Relaxed structures: TlSnCl3

One point defect at a time was put into TlSnCl3: Cl vacancy; Tl vacancy; Sn-on-Tl antisite. The perfect cell has 30 atoms. Its lattice was held, and the atoms relaxed.

TlSnCl3 (R3c), relaxed in PBEsol:
{"group": "R3c", "cell": {"a": 7.899, "c": 17.414}, "sites": [["Cl", "18b", 0.0394, 0.2812, 0.1254], ["Sn", "6a", 0, 0, 0.0325], ["Tl", "6a", 0, 0, 0.2625]]}

TlSnCl3 (R3c), relaxed in r2SCAN (doubtful: it relaxed to a cell whose proportions differ from the given one's by over 8%):
{"group": "R3c", "cell": {"a": 8.22, "c": 16.409}, "sites": [["Cl", "18b", 0.0217, 0.2612, 0.1227], ["Sn", "6a", 0, 0, 0.0284], ["Tl", "6a", 0, 0, 0.2747]]}

A neutral Tl vacancy in TlSnCl3 (R3c), 30-atom cell, spin-polarized, relaxed in PBEsol:
29
Lattice="6.8405 -3.9494 0.0171 0 7.8988 0 -0.0436 0 17.4143" pbc="T T T"
Sn 2.229 5.924 0.966
Cl 4.402 -2.522 2.57
Cl 1.611 0.184 2.563
Cl 0.662 4.312 2.56
Tl 4.505 1.975 2.74
Sn 6.782 -1.975 3.769
Cl 4.999 -0.113 5.167
Cl 2.441 2.585 5.16
Cl 6.057 3.452 5.169
Tl 2.218 5.924 5.354
Sn 4.495 1.975 6.774
Cl 2.519 0.09 7.927
Cl 3.846 4.625 7.931
Cl 0.269 5.158 7.922
Tl 6.771 -1.975 8.455
Sn 2.208 5.924 9.541
Cl 4.845 -1.184 10.847
Cl 0.2 -0.083 10.835
Cl 1.568 3.242 10.839
Tl 4.483 1.975 11.383
Sn 6.761 -1.975 12.478
Cl 2.582 1.132 13.75
Cl 6.154 0.755 13.759
Cl 4.695 4.037 13.755
Tl 2.195 5.924 14.565
Sn 4.473 1.975 15.377
Cl 3.597 -0.358 16.949
Cl 2.885 3.896 16.947
Cl 0.085 6.335 16.94

A neutral Tl vacancy in TlSnCl3 (R3c), 30-atom cell, spin-polarized, relaxed in r2SCAN (doubtful: it relaxed to a cell whose proportions differ from the given one's by over 8%):
29
Lattice="7.1183 -4.1098 0.0178 0 8.2195 0 -0.0411 0 16.409" pbc="T T T"
Sn 2.32 6.165 0.986
Cl 4.793 -2.625 2.489
Cl 1.571 0.375 2.481
Tl 4.689 2.055 2.452
Cl 0.584 4.304 2.478
Sn 7.058 -2.055 3.677
Cl 5.013 0 4.971
Cl 2.737 2.796 4.965
Cl 6.297 3.369 4.974
Tl 2.309 6.165 5.109
Sn 4.679 2.055 6.503
Cl 2.517 -0.003 7.633
Cl 3.973 4.953 7.637
Cl 0.418 5.324 7.628
Tl 7.048 -2.055 7.761
Sn 2.299 6.165 9.191
Cl 5.218 -1.131 10.219
Cl 0.036 0.014 10.206
Tl 4.669 2.055 10.249
Cl 1.636 3.172 10.21
Sn 7.038 -2.055 11.789
Cl 2.918 0.963 12.749
Cl 6.481 1.089 12.758
Cl 4.59 4.112 12.754
Tl 2.288 6.165 13.491
Sn 4.659 2.055 14.275
Cl 3.727 -0.55 16.07
Cl 2.863 4.16 16.068
Cl 0.256 6.664 16.061

A neutral Sn-on-Tl antisite in TlSnCl3 (R3c), 30-atom cell, spin-polarized, relaxed in PBEsol:
30
Lattice="6.8405 -3.9494 0.0171 0 7.8988 0 -0.0436 0 17.4143" pbc="T T T"
Sn 6.791 -1.975 0.165
Sn 2.23 5.924 0.521
Cl 1.885 1.094 1.748
Cl 6.581 0.145 1.76
Cl 5.055 4.686 1.756
Tl 4.503 1.975 3.303
Sn 6.782 -1.975 4.007
Cl 4.941 -0.703 5.435
Cl 1.958 2.93 5.428
Cl 6.595 3.697 5.439
Tl 2.214 5.924 6.789
Sn 4.494 1.975 6.929
Tl 6.771 -1.975 8.299
Cl 2.874 0.631 8.465
Cl 6.462 1.247 8.474
Cl 4.135 4.046 8.468
Sn 2.206 5.924 10.325
Cl 4.855 -1.254 10.876
Cl 0.255 -0.04 10.864
Cl 1.503 3.268 10.867
Tl 4.484 1.975 11.069
Sn 6.76 -1.975 12.593
Cl 6.137 0.751 13.676
Cl 2.588 1.149 13.667
Cl 4.707 4.024 13.672
Tl 2.197 5.924 13.802
Sn 4.473 1.975 15.28
Cl 4.031 -0.976 16.407
Cl 2.135 3.831 16.403
Cl 0.405 7.018 16.398

A neutral Sn-on-Tl antisite in TlSnCl3 (R3c), 30-atom cell, spin-polarized, relaxed in r2SCAN:
30
Lattice="7.1183 -4.1098 0.0178 0 8.2195 0 -0.0411 0 16.409" pbc="T T T"
Sn 2.321 6.165 0.612
Cl 1.964 1.32 1.443
Cl 6.691 0.061 1.455
Cl 5.418 4.784 1.451
Tl 4.688 2.055 2.777
Sn 7.058 -2.055 3.774
Cl 5.164 -0.889 5.183
Cl 1.892 3.109 5.175
Cl 6.99 3.944 5.188
Tl 2.307 6.165 6.213
Sn 4.679 2.055 6.464
Tl 7.048 -2.055 7.781
Cl 3.047 0.718 7.938
Cl 6.647 1.314 7.947
Cl 4.331 4.133 7.941
Sn 2.298 6.165 9.626
Cl 0.369 -0.017 10.343
Cl 1.495 3.477 10.345
Cl 5.024 -1.405 10.354
Tl 4.668 2.055 10.536
Sn 7.038 -2.055 11.957
Cl 2.744 1.246 13.05
Tl 2.289 6.165 13.047
Cl 6.322 0.798 13.059
Cl 4.921 4.12 13.055
Sn 4.658 2.055 14.604
Cl 4.089 -1.07 15.506
Cl 2.234 4.109 15.501
Cl 0.528 7.236 15.497
Sn 7.027 -2.055 16.325
